Crystal record: Eu2GeN2O2 (P-3m1)

Eu2GeN2O2 was modelled from Eu2CN2O2 (P-3m1) by replacing C by Ge.

VASP relaxed the cell in PBEsol, with PBE PAW potentials (N, O, Ge_d, Eu), a 520 eV cutoff, Gaussian smearing of 0.1 eV. That geometry also served for TM (VASP). A copy was also relaxed with the machine-learned potential SevenNet-0.

Computing times, on virtual CPUs of a shared Intel Xeon server
Method | k-points | One run
PBEsol (VASP) | 12×12×5 | 3.8 min on 16 CPUs
TM (VASP) | 12×12×5 | 30 min on 4 CPUs
HSE06 (VASP) | 7×7×3 | 66 min on 16 CPUs
SevenNet-0 | n/a | under 1 s on 1 CPU
One run is the wall time to compute the 7-atom cell from scratch, at fixed geometry with those k-points, plus any analysis of its bands, orbitals and charges, which differs between methods.

PBEsol: Without U the 4f levels lie too near the Fermi level. TM: Without U the 4f levels lie too near the Fermi level. TM is Tao and Mo's meta-GGA, which comes from an expansion of the density matrix. The density of states is a broadened average over interpolated bands, and can be 20% or more from the value at the Fermi level itself. The spins were started parallel, and another order may lie lower.

The crystal is trigonal (P-3m1). Its primitive cell in extended XYZ format, in Å:
7
Lattice="3.7769 0 0 -1.8884 3.2709 0 0 0 9.0781" pbc="T T T"
Ge 0 0 0
N 0 0 1.691
N 0 0 7.387
O 0 2.181 5.381
O 1.888 1.09 3.698
Eu 0 2.181 3.05
Eu 1.888 1.09 6.028

At 0 K, SevenNet-0 finds it unstable, with imaginary vibration in a supercell of 28 atoms (down to 34i cm⁻¹).

Property | PBEsol | SevenNet-0 | TM
Formation energy (eV/atom) | −1.454 | −1.218 | n/a
Spin moment per atom (μB) | 1.71 | n/a | 1.71
Volume per atom (Å³) | 16.02 | 16.72 | n/a
Bulk modulus (GPa) | n/a | 85 | n/a
Density of states at E_F (states/eV per atom) | 1.52 | n/a | 1.15

It has no band gap in PBEsol, and the states at the Fermi level are mainly Eu f.